Relaxed structures: InGaSn2

In InGaSn2, one In atom in 8 was replaced by Zn or Tl. All runs used one cell of 32 atoms, in which the atoms and the lattice relaxed.

InGaSn2 (P4/mmm), relaxed in PBEsol (doubtful: a reported test of magnetic order or of stability may not show what is said of it):
{"group": "P4/mmm", "cell": {"a": 3.581, "c": 7.542}, "sites": [["Ga", "1b", 0, 0, 0.5], ["In", "1a", 0, 0, 0], ["Sn", "2h", 0.5, 0.5, 0.2788]]}

InGaSn2 (P4/mmm), relaxed in r2SCAN+D3(BJ) (doubtful: the k-mesh, or the interpolation on it, may be too coarse):
{"group": "P4/mmm", "cell": {"a": 3.568, "c": 7.673}, "sites": [["Ga", "1b", 0, 0, 0.5], ["In", "1a", 0, 0, 0], ["Sn", "2h", 0.5, 0.5, 0.2842]]}

Zn substituting for In in InGaSn2 (P4/mmm), 1 in 8, relaxed in r2SCAN (doubtful: the cells may differ in a second way, such as a distortion that only some of them made, so their differences needn't come from the stated change):
{"group": "I4/mmm", "cell": {"a": 9.125, "c": 18.997}, "sites": [["Ga", "4d", 0, 0.5, 0.25], ["Ga", "4e", 0, 0, 0.2368], ["Ga", "8f", 0.25, 0.25, 0.25], ["In", "2b", 0, 0, 0.5], ["In", "4c", 0, 0.5, 0], ["In", "8h", 0.2444, 0.2444, 0.5], ["Sn", "16n", 0, 0.245, 0.1218], ["Sn", "16n", 0, 0.2523, 0.355], ["Zn", "2a", 0, 0, 0]]}

Zn substituting for In in InGaSn2 (P4/mmm), 1 in 8, relaxed in PBEsol (doubtful: the cells may differ in a second way, such as a distortion that only some of them made, so their differences needn't come from the stated change):
{"group": "I4/mmm", "cell": {"a": 9.111, "c": 18.476}, "sites": [["Ga", "4d", 0, 0.5, 0.25], ["Ga", "4e", 0, 0, 0.2506], ["Ga", "8f", 0.25, 0.25, 0.25], ["In", "2b", 0, 0, 0.5], ["In", "4c", 0, 0.5, 0], ["In", "8h", 0.2406, 0.2406, 0], ["Sn", "16n", 0, 0.2466, 0.1329], ["Sn", "16n", 0, 0.2505, 0.366], ["Zn", "2a", 0, 0, 0]]}

Zn substituting for In in InGaSn2 (P4/mmm), 1 in 8, relaxed in HSE06 (doubtful: the cells may differ in a second way, such as a distortion that only some of them made, so their differences needn't come from the stated change):
{"group": "I4/mmm", "cell": {"a": 9.147, "c": 18.998}, "sites": [["Ga", "4d", 0, 0.5, 0.25], ["Ga", "4e", 0, 0, 0.2455], ["Ga", "8f", 0.25, 0.25, 0.25], ["In", "2b", 0, 0, 0.5], ["In", "4c", 0, 0.5, 0], ["In", "8h", 0.2462, 0.2462, 0], ["Sn", "16n", 0, 0.2464, 0.1287], ["Sn", "16n", 0, 0.2504, 0.3631], ["Zn", "2a", 0, 0, 0]]}

Tl substituting for In in InGaSn2 (P4/mmm), 1 in 8, relaxed in r2SCAN (doubtful: the cells may differ in a second way, such as a distortion that only some of them made, so their differences needn't come from the stated change):
{"group": "I4/mmm", "cell": {"a": 9.295, "c": 18.551}, "sites": [["Ga", "4d", 0, 0.5, 0.25], ["Ga", "4e", 0, 0, 0.2585], ["Ga", "8f", 0.25, 0.25, 0.25], ["In", "2b", 0, 0, 0.5], ["In", "4c", 0, 0.5, 0], ["In", "8h", 0.2495, 0.2495, 0], ["Sn", "16n", 0, 0.2501, 0.3685], ["Sn", "16n", 0, 0.2518, 0.1442], ["Tl", "2a", 0, 0, 0]]}

Tl substituting for In in InGaSn2 (P4/mmm), 1 in 8, relaxed in PBEsol (doubtful: the cells may differ in a second way, such as a distortion that only some of them made, so their differences needn't come from the stated change):
{"group": "I4/mmm", "cell": {"a": 9.205, "c": 18.358}, "sites": [["Ga", "4d", 0, 0.5, 0.25], ["Ga", "4e", 0, 0, 0.2513], ["Ga", "8f", 0.25, 0.25, 0.25], ["In", "2b", 0, 0, 0.5], ["In", "4c", 0, 0.5, 0], ["In", "8h", 0.2487, 0.2487, 0.5], ["Sn", "16n", 0, 0.2501, 0.3652], ["Sn", "16n", 0, 0.2515, 0.1375], ["Tl", "2a", 0, 0, 0]]}

Tl substituting for In in InGaSn2 (P4/mmm), 1 in 8, relaxed in r2SCAN+D3(BJ) (doubtful: the cells may differ in a second way, such as a distortion that only some of them made, so their differences needn't come from the stated change):
{"group": "I4/mmm", "cell": {"a": 9.217, "c": 18.428}, "sites": [["Ga", "4d", 0, 0.5, 0.25], ["Ga", "4e", 0, 0, 0.2579], ["Ga", "8f", 0.25, 0.25, 0.25], ["In", "2b", 0, 0, 0.5], ["In", "4c", 0, 0.5, 0], ["In", "8h", 0.2492, 0.2492, 0], ["Sn", "16n", 0, 0.2505, 0.3683], ["Sn", "16n", 0, 0.2514, 0.1429], ["Tl", "2a", 0, 0, 0]]}

Tl substituting for In in InGaSn2 (P4/mmm), 1 in 8, relaxed in HSE06 (doubtful: the cells may differ in a second way, such as a distortion that only some of them made, so their differences needn't come from the stated change):
{"group": "I4/mmm", "cell": {"a": 9.302, "c": 18.59}, "sites": [["Ga", "4d", 0, 0.5, 0.25], ["Ga", "4e", 0, 0, 0.2525], ["Ga", "8f", 0.25, 0.25, 0.25], ["In", "2b", 0, 0, 0.5], ["In", "4c", 0, 0.5, 0], ["In", "8h", 0.249, 0.249, 0.5], ["Sn", "16n", 0, 0.2501, 0.366], ["Sn", "16n", 0, 0.252, 0.1388], ["Tl", "2a", 0, 0, 0]]}
